Relaxed structures: Sn2Si3C2Ge3

Films of Sn2Si3C2Ge3 with (11-20) faces were cut to different thicknesses. Each has the bulk's composition, and bare surfaces. Indices refer to the conventional cell of the ordered crystal (R3m). The in-plane lattice was held at the bulk's, and all atoms relaxed.

Sn2Si3C2Ge3 (R3m), relaxed in LDA:
{"group": "R3m", "cell": {"a": 3.701, "c": 46.845}, "sites": [["C", "3a", 0, 0, 0.4431], ["C", "3a", 0, 0, 0.6567], ["Ge", "3a", 0, 0, 0.0505], ["Ge", "3a", 0, 0, 0.2491], ["Ge", "3a", 0, 0, 0.847], ["Si", "3a", 0, 0, 0.0002], ["Si", "3a", 0, 0, 0.1991], ["Si", "3a", 0, 0, 0.4029], ["Sn", "3a", 0, 0, 0.6103], ["Sn", "3a", 0, 0, 0.791]]}

The (11-20) surface of Sn2Si3C2Ge3 (R3m), 3.7 Å film, relaxed in LDA:
20
Lattice="15.7571 -0.0005 0 -0.8691 6.3512 0 0 0 14.8519" pbc="T T F"
Ge 4.564 0.633 6.095
Ge 13.01 2.76 6.118
Sn 2.414 2.212 6.422
Ge 6.267 4.286 6.453
C 10.465 0.503 7.072
C 0.491 1.635 7.093
Si 15.158 3.09 7.087
Sn 2.16 4.987 7.143
Si 12.212 0.844 7.216
C 0.04 4.788 7.2
Si 14.802 6.284 7.355
Sn 8.671 5.058 7.533
Si 11.845 4.066 7.65
Sn 9.212 1.921 7.833
Si 5.44 2.33 7.797
Si 5.368 6.062 7.787
C 10.143 3.739 8.058
Ge 12.791 5.985 8.581
Ge 4.186 4.14 8.739
Ge 7.086 1.362 9.284

The (11-20) surface of Sn2Si3C2Ge3 (R3m), 5.6 Å film, relaxed in LDA:
30
Lattice="15.7571 -0.0005 0 -0.8691 6.3512 0 0 0 16.7024" pbc="T T F"
Ge 3.849 1.519 5.861
Ge 12.878 3.122 6.019
Ge 6.517 4.206 6.027
Si 12.192 0.896 6.699
Sn 9.075 4.624 6.739
C 10.525 0.316 6.754
Si 15.108 3.261 7.009
Sn 2.278 5.489 7.004
Si 5.848 2.144 7.112
C 0.162 4.969 7.443
Si 15.704 0.065 8.11
Sn 2.486 2.146 8.074
C 0.244 1.987 8.159
Ge 12.581 5.882 8.199
Si 11.994 3.543 8.33
Sn 9.574 1.348 8.419
C 10.114 3.483 8.358
Si 6.073 4.565 8.404
Ge 7.057 0.638 8.526
C -0.007 4.939 8.947
Ge 3.708 4.512 9.156
Si 15.147 3.194 9.449
Si 5.753 2.233 9.694
Si 12.315 0.869 9.853
C 10.65 0.309 10.001
Sn 9.154 4.646 9.981
Sn 1.686 5.961 10.218
Ge 3.485 2.341 10.626
Ge 12.997 3.046 10.584
Ge 6.642 4.245 10.776

The (11-20) surface of Sn2Si3C2Ge3 (R3m), 7.4 Å film, relaxed in LDA:
40
Lattice="15.7571 -0.0005 0 -0.8691 6.3512 0 0 0 18.553" pbc="T T F"
Ge 3.593 1.833 5.596
Ge 6.55 4.231 5.869
Ge 13.003 3.129 6.173
Sn 1.886 5.805 6.566
Si 5.788 2.09 6.656
Sn 9.064 4.646 6.799
C 10.67 0.29 6.859
Si 12.32 0.929 6.865
Si 15.172 3.348 7.345
C 0.016 5.08 7.306
Sn 2.564 2.173 8.119
Si 5.785 4.804 8.12
Ge 6.963 0.832 8.302
Sn 9.573 1.364 8.334
Si 11.909 3.715 8.274
Ge 3.415 4.6 8.254
C 0.348 2.04 8.359
C 10.05 3.52 8.368
Ge 12.642 5.974 8.406
Si -0.746 6.276 8.505
Si -0.312 3.101 10.046
Ge 13.077 2.798 10.146
C 10.485 0.345 10.185
Sn 9.139 4.54 10.219
C -0.087 5.217 10.192
Si 12.344 0.539 10.279
Ge 3.849 1.425 10.299
Ge 6.528 4.008 10.252
Si 6.219 1.628 10.434
Sn 2.129 5.349 10.432
Si 15.607 0.173 11.206
C 0.45 1.906 11.245
C 10.237 3.466 11.694
Si 11.886 4.105 11.688
Sn 9.5 1.47 11.754
Si 5.353 5.266 11.897
Sn 2.32 2.63 11.986
Ge 12.569 6.305 12.38
Ge 6.985 1.056 12.685
Ge 3.158 5.01 12.956
